Relaxed structures: NbC

In NbC, every Nb atom was replaced by Ti, Fe or In. Each began in the structure of NbC, and the atoms and the lattice relaxed within its symmetry.

NbC (Fm-3m), relaxed in optB88-vdW (VASP):
{"group": "Fm-3m", "cell": {"a": 4.49}, "sites": [["C", "4b", 0, 0, 0.5], ["Nb", "4a", 0, 0, 0]]}

TiC (Fm-3m), relaxed in optB88-vdW (VASP):
{"group": "Fm-3m", "cell": {"a": 4.335}, "sites": [["C", "4b", 0, 0, 0.5], ["Ti", "4a", 0, 0, 0]]}

InC (Fm-3m), relaxed in optB88-vdW (VASP):
{"group": "Fm-3m", "cell": {"a": 4.835}, "sites": [["C", "4b", 0, 0, 0.5], ["In", "4a", 0, 0, 0]]}

InC (Fm-3m), relaxed in rSCAN (GPAW):
{"group": "Fm-3m", "cell": {"a": 4.778}, "sites": [["C", "4b", 0, 0, 0.5], ["In", "4a", 0, 0, 0]]}
